Monoclinic SrCr4O7 from first principles

The starting structure is that of CaAl4O7 (C2/c), with Al replaced by Cr, and Ca replaced by Sr.

VASP relaxed the atoms and the lattice in PBE+U, with PBE PAW potentials (O, Cr_pv, Sr_sv), a 520 eV cutoff, Gaussian smearing of 0.05 eV, U = 3.7 eV on Cr d and 3×3×5 k-points along the computed cell's own vectors. r2SCAN was run once at that geometry, with no U, from the same starting spins. Its potential for Cr has the 3p shell in the core. The spins are collinear and spin–orbit coupling is left out, so no moment has an orbital part. An atom's moment is the part within a sphere round it, so the atoms' moments needn't add up to the cell's. In a test, such moments on V to Ni lay typically 0.2 to 0.4 μB from measured ordered moments. In a test, a search of spin orders like the one below ended with antiparallel spins for three in four known antiferromagnets, and with parallel ones for seven in eight ferromagnets.

Computing times, on virtual CPUs of a shared server
Method | k-points | Work | Runs | Total CPU time
PBE+U (VASP) | 3×3×5 | 1 cell of 24 atoms, relaxed | 5 | 4 h
r2SCAN (VASP) | 3×3×5 | 1 cell of 24 atoms, fixed geometry | 1 | 78 min
A total includes any relaxation, mostly from another method's geometry, and further runs for band edges, spin states, other properties or references, whose cells and meshes can differ.

The PBE+U formation energy is against the pure elements, each relaxed by the same method but with no U on Cr. It includes the fitted corrections of Wang et al. (2021) that the Materials Project uses: −0.687 eV for each O and −1.999 eV for each Cr. In a test on known compounds, such values lay typically 0.05 eV per atom from measured enthalpies, and over 0.18 in one case of ten. It doesn't show whether the crystal is stable against other compounds.

The crystal is monoclinic, C2/c (No. 15), with a = 13.862 Å, b = 9.997 Å, c = 5.413 Å, β = 105.9°. These and the sites are of the conventional cell, and the computed one has 24 atoms.

Element | Site | Position | Spin moment in PBE+U (μB) | Spin moment in r2SCAN (μB)
O | 8f | 0.1731, 0.4385, 0.0100 | −0.05 | −0.03
O | 8f | 0.1178, 0.2437, 0.6208 | −0.04 | −0.02
O | 8f | 0.1237, 0.0343, 0.0538 | −0.05 | −0.02
O | 4e | 0, 0.4439, 1/4 | −0.03 | 0.00
Cr | 8f | 0.0977, 0.5711, 0.1429 | 2.97 | 2.94
Cr | 8f | 0.3125, 0.4043, 0.1910 | 2.95 | 2.88
Sr | 4e | 0, 0.1444, 1/4 | 0.01 | 0.01

Property | Method and value
Net spin moment of the 24-atom cell | PBE+U gives 24.00 μB, r2SCAN gives 24.00 μB
Formation energy | PBE+U gives −2.211 eV/atom
Volume | PBE+U gives 15.03 Å³ per atom

In PBE+U the state given has parallel spins, and a gap at the computed k-points. Its spins started with sizes of 4 μB on Cr. The crystal was first relaxed from a start with parallel spins, and two other patterns of signs were then tried at that geometry. The first state is the one given. The nearest other had antiparallel spins that cancel, and lay 26 meV per atom of Cr above it. An order that wasn't tried may lie lower. The relaxation kept the symmetry of the atoms and their starting spins. Any distortions of under 0.02 Å were then averaged out.